Relaxed structures: Ba2InSbSe5

In Ba2InSbSe5, one Se atom in 20 (next to 1 In and 2 Sb) was replaced by S, Cl or Br. All runs used one cell of 36 atoms, in which the atoms and the lattice relaxed.

Ba2InSbSe5 (P21), relaxed in r2SCAN:
{"group": "P2_1", "cell": {"a": 4.322, "b": 13.264, "c": 9.848, "beta": 102.66}, "sites": [["Ba", "2a", 0.1133, 0.999, 0.2261], ["Ba", "2a", 0.1296, 0.378, 0.2589], ["In", "2a", 0.4378, 0.2398, 0.8773], ["Sb", "2a", 0.2186, 0.6636, 0.4367], ["Se", "2a", 0.0451, 0.6295, 0.0883], ["Se", "2a", 0.2826, 0.0234, 0.5651], ["Se", "2a", 0.311, 0.318, 0.6221], ["Se", "2a", 0.3528, 0.6858, 0.7067], ["Se", "2a", 0.4968, 0.9086, 0.9936]]}

S substituting for Se (next to 1 In and 2 Sb) in Ba2InSbSe5 (P21), 1 in 20, relaxed in r2SCAN (doubtful: the cells may differ in a second way, such as a distortion that only some of them made, so their differences needn't come from the stated change):
36
Lattice="-8.7754 -0.0045 0.0377 2.1889 -9.5912 -0.0073 4.3305 -0.0007 13.1564" pbc="T T T"
Ba -6.595 -7.433 0.047
Ba -2.21 -7.416 0.039
Se -1.976 -4.182 0.209
Se -6.723 -4.157 0.348
Se -4.389 -0.803 1.735
Se -0.012 -0.868 1.752
Sb -0.039 -4.234 1.988
Se -0.053 -6.829 2.426
Sb -4.483 -4.145 2.369
Se -4.4 -6.746 2.531
In -6.567 -1.221 3.169
In -2.216 -1.197 3.178
S -6.274 -3.578 4.098
Se -2.385 -3.646 4.222
Ba 2.161 -7.172 4.902
Ba -2.223 -7.113 5.09
Se -4.427 -9.592 5.412
Se -0.049 -9.546 5.41
Ba -4.436 -2.216 6.579
Ba -0.058 -2.138 6.625
Se 0.156 -5.373 6.765
Se -4.569 -5.465 6.907
Se -2.229 -8.824 8.33
Se 2.118 -8.716 8.302
Sb 2.119 -5.357 8.556
Sb -2.266 -5.434 8.916
Se 2.123 -2.765 8.997
Se -2.211 -2.843 9.095
In 4.341 -8.422 9.694
In -0.055 -8.409 9.766
Se 4.573 -5.968 10.71
Se -0.234 -5.952 10.795
Ba -4.434 -2.397 11.514
Ba -0.034 -2.507 11.68
Se -2.215 -0.046 12.019
Se 2.105 -0.031 11.965

S substituting for Se (next to 1 In and 2 Sb) in Ba2InSbSe5 (P21), 1 in 20, relaxed in PBEsol:
36
Lattice="-8.5457 0.0013 0.0007 2.1378 -9.419 0.0056 4.2719 -0.0085 12.9735" pbc="T T T"
Ba -2.138 -7.267 0.004
Se -6.418 -4.077 0.296
Se -2.124 -4.064 0.32
Se -4.272 -0.868 1.627
Se 0.012 -0.885 1.622
Sb -4.297 -4.075 2.176
Sb 0.016 -4.082 2.151
Se -4.281 -6.695 2.421
Se 0.001 -6.704 2.416
In -6.405 -1.186 3.122
In -2.13 -1.147 3.112
S -6.387 -3.535 4.092
Se -2.149 -3.594 4.185
Ba -2.137 -6.994 4.893
Ba 2.135 -6.949 4.881
Se -4.283 -9.354 5.354
Se 0.012 -9.349 5.364
Ba -4.286 -2.16 6.446
Ba 0.015 -2.165 6.449
Se -4.282 -5.353 6.776
Se 0.012 -5.354 6.774
Se -2.143 -8.565 8.108
Se 2.13 -8.557 8.105
Sb -2.139 -5.33 8.639
Sb 2.135 -5.338 8.621
Se -2.132 -2.713 8.882
Se 2.138 -2.718 8.888
In -0.005 -8.287 9.598
In 4.268 -8.287 9.598
Se -0.014 -5.835 10.659
Se 4.29 -5.835 10.656
Ba 0.003 -2.452 11.374
Ba 4.271 -2.445 11.366
Se -2.133 -0.08 11.843
Se 2.131 -0.079 11.844
Ba -2.138 -7.291 12.974

Cl substituting for Se (next to 1 In and 2 Sb) in Ba2InSbSe5 (P21), 1 in 20, relaxed in r2SCAN (doubtful: the cells may differ in a second way, such as a distortion that only some of them made, so their differences needn't come from the stated change):
36
Lattice="-8.8754 -0.0023 0.0063 2.2164 -9.5995 -0.0358 4.4283 0.0484 13.0767" pbc="T T T"
Ba -6.675 -7.459 -0.012
Ba -2.226 -7.538 0.009
Se -2.199 -4.246 0.315
Se -6.628 -4.171 0.372
Se -4.43 -0.937 1.702
Se -0.045 -0.873 1.718
Sb -4.477 -4.273 1.983
Sb -0.156 -4.244 2.073
Se -4.428 -6.867 2.394
Se -0.08 -6.827 2.422
In -6.671 -0.953 3.059
In -2.242 -1.205 3.175
Se -2.17 -3.644 4.208
Cl 2.167 -3.289 4.32
Ba 2.188 -7.164 4.875
Ba -2.234 -7.032 5.073
Se -4.429 -9.479 5.339
Se -0.046 -9.515 5.352
Ba -4.46 -2.153 6.508
Ba -0.007 -2.122 6.524
Se -4.656 -5.394 6.762
Se 0.188 -5.379 6.779
Se -2.23 -8.767 8.221
Se 2.202 -8.695 8.23
Sb 2.214 -5.329 8.492
Sb -2.219 -5.392 8.859
Se 2.22 -2.729 8.939
Se -2.229 -2.798 9.01
In -0.022 -8.377 9.613
In 4.436 -8.383 9.606
Se -0.245 -5.92 10.687
Se 4.669 -5.916 10.675
Ba -0.012 -2.415 11.461
Ba 4.439 -2.399 11.473
Se -2.223 -0.015 11.906
Se 2.197 -0.022 11.899

Cl substituting for Se (next to 1 In and 2 Sb) in Ba2InSbSe5 (P21), 1 in 20, relaxed in PBEsol:
36
Lattice="-8.72 0.0024 0.0005 2.1827 -9.3906 -0.0309 4.3591 0.041 12.8605" pbc="T T T"
Ba -6.553 -7.28 -0.018
Ba -2.184 -7.335 -0.021
Se -2.19 -4.119 0.312
Se -6.548 -4.058 0.35
Se -4.335 -0.949 1.602
Se -0.03 -0.909 1.603
Sb -4.332 -4.12 2.016
Sb -0.062 -4.111 2.031
Se -4.345 -6.761 2.37
Se -0.041 -6.727 2.372
In -6.544 -0.874 2.989
In -2.181 -1.144 3.11
Se -2.182 -3.589 4.144
Cl 2.166 -3.3 4.26
Ba 2.164 -6.944 4.816
Ba -2.183 -6.895 4.895
Se -4.362 -9.272 5.304
Se -0.013 -9.285 5.308
Ba -4.371 -2.112 6.402
Ba -0.007 -2.102 6.412
Se -4.468 -5.305 6.708
Se 0.093 -5.297 6.709
Se -2.194 -8.511 8.015
Se 2.165 -8.475 8.025
Sb 2.172 -5.271 8.479
Sb -2.192 -5.289 8.618
Se -2.19 -2.67 8.819
Se 2.177 -2.645 8.802
In -0.02 -8.213 9.463
In 4.353 -8.227 9.463
Se -0.141 -5.762 10.555
Se 4.483 -5.768 10.552
Ba -0.019 -2.392 11.246
Ba 4.362 -2.387 11.251
Se 2.168 -0.059 11.751
Se -2.189 -0.046 11.751

Br substituting for Se (next to 1 In and 2 Sb) in Ba2InSbSe5 (P21), 1 in 20, relaxed in r2SCAN (doubtful: the cells may differ in a second way, such as a distortion that only some of them made, so their differences needn't come from the stated change):
36
Lattice="-8.8981 -0.0129 0.0236 2.2106 -9.5148 -0.0055 4.4139 0.0054 13.2175" pbc="T T T"
Ba -6.724 -7.421 0.045
Se -6.548 -4.135 0.245
Se -2.248 -4.129 0.386
Se -0.068 -0.895 1.65
Se -4.468 -1.144 1.772
Sb -4.559 -3.96 1.928
Sb -0.21 -4.2 2.164
Se -4.49 -7.035 2.447
Se -0.05 -6.791 2.481
In -6.762 -0.198 2.901
In -2.177 -1.152 3.187
Se -2.094 -3.624 4.159
Br 2.189 -3.745 4.551
Ba -2.263 -7.077 4.991
Ba 2.201 -7.028 5.196
Se -4.499 -9.516 5.449
Se -0.035 -9.459 5.424
Ba -4.468 -2.168 6.597
Ba -0.029 -2.21 6.574
Se -4.259 -5.401 6.941
Se -0.202 -5.454 6.99
Se 2.194 -8.763 8.359
Se -2.276 -8.685 8.385
Sb -2.263 -5.347 8.666
Sb 2.187 -5.394 8.974
Se -2.261 -2.735 9.019
Se 2.22 -2.798 9.081
In -0.027 -8.366 9.742
In 4.401 -8.351 9.753
Se 0.25 -5.907 10.824
Se 4.187 -5.901 10.852
Ba -0.039 -2.41 11.471
Ba -4.455 -2.454 11.593
Se -2.276 -0.055 12.031
Se 2.197 -0.072 12.013
Ba 2.177 -7.427 13.211

Br substituting for Se (next to 1 In and 2 Sb) in Ba2InSbSe5 (P21), 1 in 20, relaxed in PBEsol:
36
Lattice="-8.7082 -0.0037 0.0005 2.1729 -9.3438 -0.0178 4.3534 0.026 12.9674" pbc="T T T"
Se -2.199 -4.06 0.338
Se -6.513 -4.043 0.311
Se -4.324 -1.089 1.639
Se -0.036 -0.932 1.563
Sb -4.358 -3.944 1.997
Sb -0.068 -4.086 2.075
Se -4.371 -6.852 2.384
Se -0.016 -6.713 2.404
In -6.564 -0.258 2.831
In -2.123 -1.107 3.132
Se -2.161 -3.569 4.133
Br 2.166 -3.602 4.339
Ba -2.187 -6.894 4.893
Ba 2.169 -6.887 4.96
Se -4.365 -9.297 5.351
Se -0.009 -9.243 5.355
Ba -4.34 -2.129 6.447
Ba -0.018 -2.137 6.452
Se -4.291 -5.318 6.824
Se -0.068 -5.326 6.83
Se -2.193 -8.469 8.108
Se 2.165 -8.496 8.096
Sb -2.19 -5.283 8.595
Sb 2.163 -5.29 8.679
Se -2.186 -2.65 8.86
Se 2.181 -2.667 8.866
In 4.334 -8.206 9.55
In -0.007 -8.215 9.556
Se 0.095 -5.771 10.661
Se 4.256 -5.761 10.669
Ba -0.014 -2.406 11.283
Ba 4.361 -2.41 11.318
Se -2.186 -0.081 11.843
Se 2.172 -0.087 11.816
Ba 2.179 -7.265 12.936
Ba -2.208 -7.234 12.932
